Relaxed structures: HgTlAlSeTe3

In HgTlAlSeTe3, every Tl atom was replaced by Ga or As. Each began in the structure of HgTlAlSeTe3, and the atoms and the lattice relaxed within its symmetry.

HgTlAlSeTe3 (P1), relaxed in mBEEF (VASP):
7
Lattice="6.1398 0.0142 -0.0282 0.071 6.1613 -0.0067 3.0107 3.0397 6.225" pbc="T T T"
Al 3.221 2.97 0.037
Se 4.494 1.518 1.429
Te 1.855 4.602 1.593
Tl 6.112 3.013 3.03
Te 4.55 4.815 4.618
Te 7.761 7.365 4.591
Hg 3.17 9.122 6.133

HgTlAlSeTe3 (P1), relaxed in HSEsol (our DFT code):
7
Lattice="6.0141 0.0074 -0.0134 0.0631 6.0297 0.0071 2.9601 2.9851 6.0754" pbc="T T T"
Al 3.157 2.901 0.025
Se 4.343 1.417 1.476
Te 1.862 4.55 1.598
Tl 6 2.923 2.969
Te 4.428 4.756 4.448
Te 7.696 7.165 4.443
Hg 3.054 8.994 6.054

HgTlAlSeTe3 (P1), relaxed in rev-vdW-DF2 (CP2K):
7
Lattice="6.1214 -0.002 0.0038 0.0548 6.1314 0.0242 3.0259 3.0478 6.2242" pbc="T T T"
Al 3.209 2.942 0.042
Se 4.344 1.406 1.54
Te 1.95 4.653 1.64
Tl 6.115 2.965 3.054
Te 4.505 4.9 4.568
Te 7.871 7.237 4.581
Hg 3.101 9.166 6.226

HgGaAlSeTe3 (P1), relaxed in mBEEF (VASP):
7
Lattice="6.1529 0.0233 -0.0265 0.08 6.2028 -0.0092 3.0231 3.0634 5.8373" pbc="T T T"
Al 3.245 3.016 0.047
Se 4.625 1.651 1.437
Te 1.727 4.502 1.608
Ga 6.085 3.013 2.819
Te 4.688 4.753 4.236
Te 7.674 7.566 4.216
Hg 3.241 9.171 5.722

HgGaAlSeTe3 (P1), relaxed in HSEsol (our DFT code):
7
Lattice="6.0117 0.0404 -0.0149 0.0962 6.0395 0.005 2.9731 3.0044 5.7634" pbc="T T T"
Al 3.183 2.932 0.024
Se 4.479 1.563 1.5
Te 1.739 4.431 1.605
Ga 5.996 2.945 2.793
Te 4.567 4.675 4.136
Te 7.622 7.342 4.136
Hg 3.018 2.994 5.722

HgAsAlSeTe3 (P1), relaxed in PBEsol (our DFT code):
7
Lattice="6.1897 0.0411 0.4006 0.1075 5.5449 0.15 3.4963 2.8914 6.454" pbc="T T T"
Hg 6.213 0.113 0.459
Se 4.286 1.232 1.797
Te 1.934 4.266 1.938
As 6.459 2.584 3.556
Te 5.132 4.565 4.831
Te 8.448 6.89 5.2
Al 6.758 5.544 6.705

HgAsAlSeTe3 (P1), relaxed in r2SCAN (our DFT code):
7
Lattice="6.3733 0.077 0.5041 0.1406 5.6605 0.2122 3.709 3.0348 6.6822" pbc="T T T"
Hg 6.337 0.157 0.539
Se 4.476 1.368 1.873
Te 1.957 4.313 1.952
As 6.765 2.724 3.827
Te 5.482 4.688 5.137
Te 8.748 7.177 5.549
Al 7.087 5.731 7.015

HgAsAlSeTe3 (P1), relaxed in mBEEF (VASP):
7
Lattice="6.3631 0.103 0.6001 0.1551 5.8192 0.3264 3.7941 3.2543 6.9113" pbc="T T T"
Se 4.567 1.507 1.954
Te 1.904 4.387 1.981
As 6.811 2.94 4.139
Te 5.63 4.891 5.478
Te 8.796 7.568 5.934
Al 7.176 6.013 7.355
Hg 10.05 3.409 7.483

HgAsAlSeTe3 (P1), relaxed in HSEsol (our DFT code):
7
Lattice="6.3103 0.0695 0.5107 0.1377 5.4781 0.1836 3.6848 2.904 6.5918" pbc="T T T"
Hg 6.268 0.147 0.54
Se 4.425 1.31 1.886
Te 1.923 4.207 1.93
As 6.708 2.577 3.762
Te 5.43 4.514 5.049
Te 8.699 6.905 5.445
Al 7.033 5.52 6.919

HgAsAlSeTe3 (P1), relaxed in rev-vdW-DF2 (CP2K):
7
Lattice="6.3074 0.0512 0.3637 0.1158 5.7093 0.143 3.5278 2.9767 6.4751" pbc="T T T"
Hg 6.33 0.12 0.428
Se 4.355 1.294 1.775
Te 2.013 4.381 1.935
As 6.577 2.697 3.51
Te 5.204 4.696 4.832
Te 8.549 7.077 5.196
Al 6.844 5.714 6.703
